Relaxed structures: InGa3O6

In InGa3O6, every Ga atom was replaced by Al or Sc. Each began in the structure of InGa3O6, and the atoms and the lattice relaxed within its symmetry.

InAl3O6 (Cm), held on the lattice of InGa3O6, relaxed in PBE (Quantum ESPRESSO):
{"group": "Cm", "cell": {"a": 12.532, "b": 3.157, "c": 6.137, "beta": 104.56}, "sites": [["Al", "2a", 0.0889, 0, 0.7963], ["Al", "2a", 0.1597, 0.5, 0.3144], ["Al", "2a", 0.3357, 0, 0.6779], ["In", "2a", 0.4064, 0.5, 0.1973], ["O", "2a", 0.008, 0.5, 0.7481], ["O", "2a", 0.0117, 0.5, 0.2774], ["O", "2a", 0.1582, 0, 0.1089], ["O", "2a", 0.1748, 0, 0.5817], ["O", "2a", 0.3153, 0.5, 0.4414], ["O", "2a", 0.3413, 0.5, 0.8566]]}
